Relaxed structures: TiO2

In TiO2, one O atom in 20 was replaced by P, As or Se. All runs used one cell of 30 atoms, in which the atoms and the lattice relaxed.

P substituting for O in TiO2 (I41/amd), 1 in 20, spin-polarized, relaxed in HSE06:
30
Lattice="-1.8691 5.8882 -4.8574 5.6127 1.9645 -4.8574 -5.6127 -1.9645 -4.8574" pbc="T T T"
Ti 0.002 5.889 -12.193
O -1.86 5.714 -11.714
O -0.039 1.919 -10.198
O 0.002 5.889 -10.136
Ti -1.87 1.962 -9.742
Ti -1.827 5.679 -9.717
Ti 1.83 6.098 -9.717
O 1.894 3.775 -9.326
O -1.793 3.935 -9.305
O -5.611 3.924 -9.216
O 1.867 5.758 -7.84
O 1.738 1.937 -7.692
O -5.479 1.988 -7.692
P -1.87 1.962 -7.372
Ti 1.896 3.814 -7.425
Ti -1.905 -0.369 -7.1
Ti -1.835 4.294 -7.1
O 3.743 3.927 -7.02
O -3.749 4.099 -6.856
O -3.768 -0.121 -6.845
O 0.028 4.045 -6.845
O 1.912 3.97 -5.34
O -1.89 -0.229 -5.237
O -1.851 4.154 -5.237
Ti -3.828 -0.015 -4.84
Ti 0.087 3.94 -4.84
O -0.022 2.115 -4.469
O 3.665 1.955 -4.448
O 0.005 0.131 -2.983
Ti -0.023 2.075 -2.567

P substituting for O in TiO2 (I41/amd), 1 in 20, spin-polarized, relaxed in PBEsol:
30
Lattice="-1.8711 5.9006 -4.808 5.6262 1.9711 -4.808 -5.6262 -1.9711 -4.808" pbc="T T T"
Ti 0.004 5.902 -12.079
O -1.87 5.765 -11.626
O -0.034 1.915 -10.07
O 0.004 5.902 -10.028
Ti -1.874 1.966 -9.607
Ti -1.838 5.714 -9.622
Ti 1.846 6.089 -9.622
O 1.916 3.8 -9.258
O -5.622 3.931 -9.153
O -1.79 3.943 -9.217
O 1.878 5.762 -7.742
O 1.764 1.944 -7.6
O -5.512 1.988 -7.6
Ti 1.908 3.821 -7.337
P -1.874 1.966 -7.212
Ti -1.91 -0.359 -7.061
Ti -1.837 4.291 -7.061
O 3.753 3.937 -6.924
O -3.777 -0.096 -6.804
O 0.03 4.028 -6.804
O -3.748 4.067 -6.818
O 1.913 3.988 -5.262
O -1.894 -0.248 -5.173
O -1.853 4.18 -5.173
Ti -3.822 -0.012 -4.793
Ti 0.075 3.944 -4.793
O 3.669 1.96 -4.41
O -0.037 2.103 -4.45
O 0.001 0.141 -2.934
Ti -0.029 2.082 -2.529

P substituting for O in TiO2 (I41/amd), 1 in 20, spin-polarized, relaxed in r2SCAN:
30
Lattice="-1.8751 5.9125 -4.8471 5.6376 1.9748 -4.8471 -5.6376 -1.9748 -4.8471" pbc="T T T"
Ti 0.004 5.914 -12.172
O -1.869 5.745 -11.706
O -0.039 1.921 -10.162
O 0.004 5.914 -10.108
Ti -1.878 1.97 -9.701
Ti -1.837 5.714 -9.698
Ti 1.844 6.113 -9.698
O 1.909 3.802 -9.324
O -1.794 3.951 -9.291
O -5.634 3.939 -9.212
O 1.882 5.779 -7.813
O 1.748 1.948 -7.667
O -5.503 1.992 -7.667
Ti 1.909 3.833 -7.407
P -1.878 1.97 -7.313
Ti -1.914 -0.367 -7.098
Ti -1.841 4.307 -7.098
O 3.76 3.945 -7
O -3.762 4.108 -6.859
O -3.787 -0.123 -6.845
O 0.032 4.063 -6.845
O 1.921 3.994 -5.315
O -1.899 -0.24 -5.216
O -1.856 4.18 -5.216
Ti -3.841 -0.016 -4.832
Ti 0.086 3.956 -4.832
O -0.026 2.113 -4.477
O 3.676 1.964 -4.444
O 0 0.136 -2.966
Ti -0.027 2.082 -2.56

As substituting for O in TiO2 (I41/amd), 1 in 20, spin-polarized, relaxed in HSE06:
30
Lattice="-1.8608 5.9524 -4.8654 5.6034 1.9911 -4.8654 -5.6034 -1.9911 -4.8654" pbc="T T T"
Ti 0.006 5.955 -12.202
O -1.855 5.737 -11.735
O -0.041 1.922 -10.219
O 0.006 5.955 -10.153
Ti -1.865 1.983 -9.757
Ti -1.819 5.677 -9.744
Ti 1.831 6.232 -9.744
O 1.9 3.761 -9.34
O -1.763 3.956 -9.317
O -5.597 3.963 -9.21
O 1.876 5.811 -7.893
O -5.443 2.014 -7.689
O 1.713 1.951 -7.689
Ti 1.897 3.839 -7.463
As -1.865 1.983 -7.306
Ti -1.917 -0.429 -7.102
O 3.738 3.974 -7.051
Ti -1.813 4.394 -7.102
O -3.77 -0.157 -6.861
O 0.04 4.122 -6.861
O -3.736 4.181 -6.87
O 1.914 4.034 -5.354
O -1.892 -0.296 -5.245
O -1.838 4.261 -5.245
Ti -3.834 -0.046 -4.836
Ti 0.104 4.011 -4.836
O 3.636 2 -4.451
O -0.027 2.195 -4.474
O -0.003 0.145 -3.028
Ti -0.023 2.118 -2.598

As substituting for O in TiO2 (I41/amd), 1 in 20, spin-polarized, relaxed in PBEsol:
30
Lattice="-1.8615 5.9647 -4.8109 5.6189 1.9994 -4.8109 -5.6189 -1.9994 -4.8109" pbc="T T T"
Ti 0.01 5.968 -12.074
O -1.866 5.794 -11.637
O -0.035 1.915 -10.081
O 0.01 5.968 -10.032
Ti -1.868 1.986 -9.619
Ti -1.829 5.707 -9.641
Ti 1.85 6.229 -9.641
O 1.926 3.786 -9.262
O -1.759 3.96 -9.221
O -5.609 3.969 -9.137
O 1.89 5.817 -7.788
O -5.478 2.013 -7.586
O 1.741 1.959 -7.586
Ti 1.908 3.845 -7.369
Ti -1.922 -0.417 -7.059
As -1.868 1.986 -7.125
Ti -1.815 4.389 -7.059
O 3.751 3.985 -6.939
O -3.779 -0.129 -6.813
O -3.732 4.143 -6.826
O 0.042 4.101 -6.813
O 1.917 4.056 -5.27
O -1.898 -0.318 -5.177
O -1.839 4.289 -5.177
Ti -3.829 -0.046 -4.784
Ti 0.093 4.018 -4.784
O -0.044 2.186 -4.451
O 3.642 2.011 -4.41
O -0.008 0.155 -2.977
Ti -0.026 2.127 -2.558

As substituting for O in TiO2 (I41/amd), 1 in 20, spin-polarized, relaxed in r2SCAN:
30
Lattice="-1.8665 5.9698 -4.8561 5.6292 1.9997 -4.8561 -5.6292 -1.9997 -4.8561" pbc="T T T"
Ti 0.009 5.973 -12.183
O -1.864 5.765 -11.729
O -0.04 1.92 -10.188
O 0.009 5.973 -10.127
Ti -1.872 1.988 -9.725
Ti -1.827 5.708 -9.727
Ti 1.845 6.238 -9.727
O 1.913 3.789 -9.339
O -1.764 3.968 -9.306
O -5.62 3.973 -9.208
O 1.892 5.826 -7.866
O -5.47 2.015 -7.667
O 1.725 1.961 -7.667
Ti 1.909 3.855 -7.446
As -1.872 1.988 -7.253
Ti -1.925 -0.425 -7.099
Ti -1.82 4.401 -7.099
O 3.757 3.988 -7.029
O -3.787 -0.155 -6.861
O 0.042 4.131 -6.861
O -3.748 4.18 -6.873
O 1.924 4.056 -5.332
O -1.901 -0.304 -5.225
O -1.844 4.28 -5.225
Ti -3.848 -0.045 -4.829
Ti 0.103 4.021 -4.829
O -0.029 2.187 -4.483
O 3.648 2.008 -4.45
O -0.007 0.149 -3.01
Ti -0.024 2.121 -2.59

Se substituting for O in TiO2 (I41/amd), 1 in 20, relaxed in HSE06:
30
Lattice="-1.8551 5.9926 -4.7944 5.5996 1.9985 -4.8074 -5.5921 -2.0154 -4.8058" pbc="T T T"
Ti -0.002 6.031 -12.049
O -1.819 5.78 -11.567
O -0.019 1.974 -10.082
O 0.029 6.037 -10.007
Ti -1.863 1.508 -9.717
Ti 1.885 5.805 -9.636
Ti -1.826 5.981 -9.586
O 1.863 3.931 -9.256
O -5.593 4.022 -9.144
O -1.804 4.292 -9.041
O 1.915 5.847 -7.695
O -5.473 2.036 -7.624
O 1.738 1.998 -7.643
Se -1.784 2.012 -7.421
Ti 1.838 3.937 -7.268
Ti -1.857 4.473 -7.159
Ti -1.891 -0.366 -7.119
O 3.711 3.997 -6.876
O -3.754 -0.177 -6.798
O -3.744 4.17 -6.778
O 0.026 4.266 -6.752
O 1.88 3.872 -5.28
O -1.897 -0.115 -5.222
O -1.849 4.086 -5.181
Ti -3.788 -0.094 -4.779
Ti 0.027 3.966 -4.772
O 3.732 1.819 -4.41
O -0.04 2.133 -4.401
O -0.067 0.24 -2.811
Ti -0.011 2.179 -2.454

Se substituting for O in TiO2 (I41/amd), 1 in 20, relaxed in PBEsol:
30
Lattice="-1.8589 6.0123 -4.779 5.6148 2.0147 -4.7813 -5.6068 -2.0052 -4.7681" pbc="T T T"
Ti 0.001 6.073 -11.985
O -1.826 5.829 -11.526
O -0.019 2.006 -10.002
O 0.029 6.068 -9.949
Ti -1.865 1.542 -9.642
Ti 1.898 5.819 -9.593
O 1.877 3.947 -9.228
O -5.604 4.039 -9.118
O -1.809 4.308 -9.009
O 1.921 5.869 -7.652
O 1.732 2.02 -7.579
O -5.48 2.067 -7.559
Se -1.782 2.038 -7.336
Ti 1.844 3.952 -7.225
Ti -1.896 -0.347 -7.085
Ti -1.863 4.502 -7.136
O -3.764 -0.149 -6.768
O 3.721 4.036 -6.842
O -3.751 4.195 -6.762
O 0.027 4.291 -6.732
O -1.899 -0.105 -5.173
O 1.885 3.894 -5.237
O -1.853 4.099 -5.145
Ti -3.795 -0.09 -4.752
Ti 0.026 0.016 -4.764
Ti 0.025 3.992 -4.753
O 3.741 1.829 -4.397
O -0.045 2.137 -4.395
O -0.069 0.257 -2.78
Ti -0.016 2.201 -2.44

Se substituting for O in TiO2 (I41/amd), 1 in 20, relaxed in r2SCAN:
30
Lattice="-1.8625 6.0223 -4.8036 5.6252 2.0167 -4.8075 -5.618 -2.0124 -4.7973" pbc="T T T"
Ti 0.003 6.078 -12.051
O -1.828 5.824 -11.582
O -0.02 2.006 -10.065
O 0.03 6.078 -10.002
Ti -1.871 1.55 -9.697
Ti 1.9 5.84 -9.644
Ti -1.835 6.022 -9.597
O 1.879 3.958 -9.273
O -5.618 4.047 -9.156
O -1.808 4.306 -9.06
O 1.927 5.882 -7.697
O 1.737 2.024 -7.628
O -5.488 2.061 -7.608
Se -1.802 2.034 -7.383
Ti 1.85 3.962 -7.268
Ti -1.862 4.5 -7.175
Ti -1.9 -0.354 -7.118
O 3.73 4.035 -6.882
O -3.774 -0.17 -6.801
O -3.76 4.207 -6.792
O 0.027 4.302 -6.765
O 1.889 3.907 -5.273
O -1.905 -0.115 -5.205
O -1.856 4.114 -5.176
Ti -3.806 -0.087 -4.778
Ti 0.026 3.997 -4.777
O 3.747 1.841 -4.418
O -0.042 2.143 -4.415
O -0.073 0.246 -2.807
Ti -0.013 2.194 -2.459
